Relaxed structures: Ba7Au2In2

One point defect at a time was put into Ba7Au2In2: Ba vacancy (site 1 of 3); Ba vacancy (site 3 of 3). The perfect cell has 33 atoms. Its lattice was held, and the atoms relaxed.

Ba7Au2In2 (C2/m), relaxed in r2SCAN:
{"group": "C2/m", "cell": {"a": 9.211, "b": 12.87, "c": 8.166, "beta": 90.0}, "sites": [["Au", "4g", 0, 0.2944, 0], ["Ba", "2a", 0, 0, 0], ["Ba", "4i", 0.001, 0.5, 0.2573], ["Ba", "8j", 0.2494, 0.2503, 0.7357], ["In", "4i", 0.1563, 0, 0.4994]]}

Ba7Au2In2 (C2/m), relaxed in PBEsol:
{"group": "C2/m", "cell": {"a": 9.008, "b": 12.564, "c": 8.045, "beta": 90.0}, "sites": [["Au", "4g", 0, 0.2946, 0], ["Ba", "2a", 0, 0, 0], ["Ba", "4i", 0.0012, 0.5, 0.7426], ["Ba", "8j", 0.2493, 0.2502, 0.2656], ["In", "4i", 0.1587, 0, 0.5006]]}

A neutral Ba vacancy (site 1 of 3) in Ba7Au2In2 (C2/m), 33-atom cell, relaxed in r2SCAN:
{"group": "C2/m", "cell": {"a": 18.751, "b": 12.87, "c": 12.31, "beta": 102.14}, "sites": [["Au", "4g", 0, 0.3169, 0], ["Au", "8j", 0.1653, 0.2059, 0.3289], ["Ba", "4i", 0.079, 0, 0.4129], ["Ba", "4i", 0.0975, 0.5, 0.924], ["Ba", "4i", 0.1608, 0.5, 0.3216], ["Ba", "4i", 0.2391, 0.5, 0.7232], ["Ba", "8j", 0.0044, 0.256, 0.7419], ["Ba", "8j", 0.1558, 0.2047, 0.0565], ["Ba", "8j", 0.1659, 0.238, 0.5944], ["In", "4i", 0.0517, 0.5, 0.6042], ["In", "4i", 0.1095, 0, 0.7167], ["In", "4i", 0.229, 0, 0.9008]]}

A neutral Ba vacancy (site 1 of 3) in Ba7Au2In2 (C2/m), 33-atom cell, relaxed in PBEsol:
{"group": "C2/m", "cell": {"a": 18.44, "b": 12.564, "c": 12.078, "beta": 102.52}, "sites": [["Au", "4g", 0, 0.3162, 0], ["Au", "8j", 0.1666, 0.2043, 0.3299], ["Ba", "4i", 0.0809, 0, 0.4193], ["Ba", "4i", 0.0899, 0.5, 0.9107], ["Ba", "4i", 0.1646, 0.5, 0.319], ["Ba", "4i", 0.2424, 0.5, 0.7473], ["Ba", "8j", 0.0075, 0.2408, 0.7523], ["Ba", "8j", 0.1601, 0.2524, 0.5846], ["Ba", "8j", 0.1645, 0.2308, 0.0676], ["In", "4i", 0.0499, 0.5, 0.6084], ["In", "4i", 0.1201, 0, 0.7192], ["In", "4i", 0.2288, 0, 0.9263]]}
